Crystal record: MgPb3Sn2Te6 (C2/m)

The starting structure is a calculated one from the Alexandria database (agm004603035).

Method
Our DFT code relaxed the cell in r2SCAN, with our DFT code's soft PAW datasets, plane waves to 500 eV, Gaussian smearing of 0.1 eV. That geometry also served for the hybrid HSE06 (our DFT code) and the hybrid PBEsol0+SOC (our DFT code). A copy was also relaxed with PBEsol (our DFT code).

Computing times, on virtual CPUs of a shared AMD EPYC server
Method | k-points | One run
r2SCAN (our DFT code) | 7×4×7 | 2.6 min on 2 CPUs
r2SCAN (VASP) | 7×4×7 | not given
PBEsol (our DFT code) | 7×4×7 | 1.7 min on 2 CPUs
SCAN+rVV10 (VASP) | 7×4×7 | not given
r2SCAN+rVV10 (our DFT code) | 7×4×7 | 2 min on 2 CPUs
PBEsol0+SOC (our DFT code) | 4×2×4 | 5.5 min on 12 CPUs
HSE06 (our DFT code) | 7×4×7 | 93 s on 16 CPUs
One run is the wall time to compute the 12-atom cell from scratch, at fixed geometry with those k-points, plus any analysis of its bands, orbitals and charges, which differs between methods.

PBEsol0 is a global hybrid on PBEsol.

Structure
data_MgPb3Sn2Te6
_symmetry_space_group_name_H-M 'C2/m'
_symmetry_Int_Tables_number 12
_cell_length_a 19.706
_cell_length_b 4.517
_cell_length_c 9.064
_cell_angle_alpha 90
_cell_angle_beta 103.73
_cell_angle_gamma 90
loop_
_atom_site_label
_atom_site_fract_x
_atom_site_fract_y
_atom_site_fract_z
Mg1 0 0 0.5
Sn1 0.3351 0 0.1693
Te1 0.1574 0 0.5848
Te2 0.1686 0 0.0801
Te3 0.4998 0 0.2683
Pb1 0 0 0
Pb2 0.3335 0 0.6661

Mg has 6 Te at 3.01 to 3.08 Å; Sn has 6 Te at 3.15 to 3.19 Å.

Stability
At 0 K, the machine-learned potential PET-OMAD-S finds no imaginary vibration in a supercell of 24 atoms.

Properties
Property | r2SCAN | HSE06 | PBEsol | PBEsol0+SOC
Band gap (eV) | 0.77 | 0.91 | 0.48 | 0.89
Formation energy (eV/atom) | −0.494 | n/a | −0.412 | n/a
Volume per atom (Å³) | 32.65 | n/a | 31.41 | n/a
Harmonic-mean hole mass (m_e) | 0.13 | 0.13 | 0.13 | n/a

In r2SCAN the valence edge is mainly Te p and Sn s.